Relaxed structures: In2SeS

In In2SeS, every In atom was replaced by Al or Ga. Each began in the structure of In2SeS, and the atoms and the lattice relaxed within its symmetry.

Ga2SeS (P21/m), relaxed in PBE+D3(BJ) (VASP):
{"group": "P2_1/m", "cell": {"a": 4.909, "b": 3.725, "c": 9.897, "beta": 100.44}, "sites": [["Ga", "2e", 0.0728, 0.25, 0.1366], ["Ga", "2e", 0.395, 0.25, 0.3579], ["S", "2e", 0.2249, 0.25, 0.9209], ["Se", "2e", 0.2673, 0.25, 0.5924]]}
